Relaxed structures: CdS

In CdS, a fraction x of the S atoms was replaced by Se. Every composition used one cell of 12 atoms with 6 of these sites, and the atoms and the lattice relaxed.

Cd3Se2S (Cmc21), relaxed in r2SCAN:
{"group": "Cmc2_1", "cell": {"a": 12.846, "b": 7.411, "c": 6.971}, "sites": [["Cd", "4a", 0, 0.3431, 0.49], ["Cd", "8b", 0.1617, 0.1717, 0.006], ["S", "4a", 0, 0.3368, 0.1239], ["Se", "8b", 0.165, 0.1685, 0.6246]]}

Cd3Se2S (Cmc21), relaxed in PBEsol:
{"group": "Cmc2_1", "cell": {"a": 12.728, "b": 7.345, "c": 6.914}, "sites": [["Cd", "4a", 0, 0.3431, 0.4897], ["Cd", "8b", 0.1616, 0.172, 0.006], ["S", "4a", 0, 0.3371, 0.124], ["Se", "8b", 0.165, 0.1683, 0.6247]]}
